Relaxed structures: Ta2O5

In Ta2O5, every Ta atom was replaced by V or Nb. Each began in the structure of Ta2O5, and the atoms and the lattice relaxed within its symmetry.

V2O5 (Cmmm), held on the lattice of Ta2O5, relaxed in PBEsol (VASP) (doubtful):
{"group": "Cmmm", "cell": {"a": 3.845, "b": 13.017, "c": 3.865}, "sites": [["O", "2b", 0, 0.5, 0], ["O", "4i", 0, 0.1761, 0], ["O", "4j", 0, 0.3545, 0.5], ["V", "4i", 0, 0.3594, 0]]}
